Relaxed structures: SiO2

In SiO2, one Si atom in 12 was replaced by B or Ge. All runs used one cell of 36 atoms, in which the atoms and the lattice relaxed.

B substituting for Si in SiO2 (P6322), 1 in 12, spin-polarized, relaxed in PBE (VASP):
{"group": "P3", "cell": {"a": 8.738, "c": 8.535}, "sites": [["B", "1c", "2/3", "1/3", 0.9401], ["O", "1a", 0, 0, 0.7459], ["O", "1b", "1/3", "2/3", 0.749], ["O", "1c", "2/3", "1/3", 0.7691], ["O", "3d", 0.0601, 0.8631, 0.4923], ["O", "3d", 0.1363, 0.6053, 0.4948], ["O", "3d", 0.1815, 0.7065, 0.0019], ["O", "3d", 0.1985, 0.1364, 0.9977], ["O", "3d", 0.3524, 0.3283, 0.2488], ["O", "3d", 0.4695, 0.2729, 0.516], ["O", "3d", 0.5439, 0.3896, 0.994], ["Si", "1a", 0, 0, 0.557], ["Si", "1a", 0, 0, 0.9355], ["Si", "1b", "1/3", "2/3", 0.5598], ["Si", "1b", "1/3", "2/3", 0.9387], ["Si", "1c", "2/3", "1/3", 0.5809], ["Si", "3d", 0.3383, 0.3328, 0.4372], ["Si", "3d", 0.3482, 0.331, 0.0587]]}

Ge substituting for Si in SiO2 (P6322), 1 in 12, relaxed in PBE (VASP):
{"group": "P3", "cell": {"a": 8.854, "c": 8.679}, "sites": [["Ge", "1a", 0, 0, 0.0605], ["O", "1a", 0, 0, 0.2603], ["O", "1b", "1/3", "2/3", 0.2479], ["O", "1c", "2/3", "1/3", 0.2496], ["O", "3d", 0.0526, 0.1928, 0.5101], ["O", "3d", 0.14, 0.5263, 0.4956], ["O", "3d", 0.1927, 0.4729, 0], ["O", "3d", 0.2106, 0.0694, 0.9939], ["O", "3d", 0.3464, 0.0002, 0.7494], ["O", "3d", 0.4733, 0.1932, 0.4981], ["O", "3d", 0.5361, 0.1371, 0.0005], ["Si", "1a", 0, 0, 0.4464], ["Si", "1b", "1/3", "2/3", 0.062], ["Si", "1b", "1/3", "2/3", 0.4339], ["Si", "1c", "2/3", "1/3", 0.0634], ["Si", "1c", "2/3", "1/3", 0.4357], ["Si", "3d", 0.3363, 0.0003, 0.5635], ["Si", "3d", 0.3421, 0.0021, 0.9355]]}
